Relaxed structures: BaCrSb2

Hydrostatic pressure was applied to BaCrSb2. The atoms and the lattice relaxed at each pressure.

BaCrSb2 (I4/mmm), at 2 GPa, spin-polarized, relaxed in PBE (VASP):
{"group": "I4/mmm", "cell": {"a": 4.338, "c": 24.586}, "sites": [["Ba", "4e", 0, 0, 0.1156], ["Cr", "4d", 0, 0.5, 0.25], ["Sb", "4c", 0, 0.5, 0], ["Sb", "4e", 0, 0, 0.3171]]}

BaCrSb2 (I4/mmm), at 4 GPa, spin-polarized, relaxed in PBE (VASP):
{"group": "I4/mmm", "cell": {"a": 4.286, "c": 24.235}, "sites": [["Ba", "4e", 0, 0, 0.1154], ["Cr", "4d", 0, 0.5, 0.25], ["Sb", "4c", 0, 0.5, 0], ["Sb", "4e", 0, 0, 0.318]]}

BaCrSb2 (I4/mmm), at 6 GPa, spin-polarized, relaxed in PBE (VASP):
{"group": "I4/mmm", "cell": {"a": 4.242, "c": 23.917}, "sites": [["Ba", "4e", 0, 0, 0.1152], ["Cr", "4d", 0, 0.5, 0.25], ["Sb", "4c", 0, 0.5, 0], ["Sb", "4e", 0, 0, 0.3188]]}
